AuCrC2O6 (R-3)

This crystal was derived from AuFeC2O6 (R-3; itself made from MnCO3 by substitution) by replacing Fe by Cr.

Method
LDA: plane-wave DFT (VASP), gave the structure
MACE-MPA-0: machine-learned potential, relaxed for itself

Computing times, on virtual CPUs of a shared server
Method | k-points | One run
LDA (VASP) | 8×8×8 | 2.8 min on 8 CPUs
MACE-MPA-0 | n/a | under 1 s on 1 CPU
One run is the wall time to compute the 10-atom cell from scratch, at fixed geometry with those k-points, plus any analysis of its bands, orbitals and charges, which differs between methods.

A machine-learned potential finds that this structure, once disturbed, distorts and gains at least 44 meV per atom. The formation energy's elemental references include diamond-cubic C. The spins were started parallel, and another order may lie lower.

Structure
Trigonal, R-3 (No. 148, hexagonal axes), with a = 4.691 Å, c = 16.041 Å
C 6c (0, 0, 0.2341)
O 18f (0.4132, 0.0421, 0.0979)
Cr 3b (0, 0, 1/2)
Au 3a (0, 0, 0)

Cr has 6 O at 1.95 Å; Au has 6 O at 2.42 Å; C has 3 O at 1.29 Å.

Properties
Property | LDA | MACE-MPA-0
Band gap (eV) | 1.06 | n/a
Formation energy (eV/atom) | −1.380 | n/a
Spin moment per atom (μB) | 0.30 | n/a
Volume per atom (Å³) | 10.19 | 11.82

In LDA the valence edge is mainly Cr d and Au d. Local-orbital WC in the program SIESTA disagrees on the band gap, giving 1.44 eV.

Stability
At 0 K, MACE-MPA-0 finds it unstable against strain.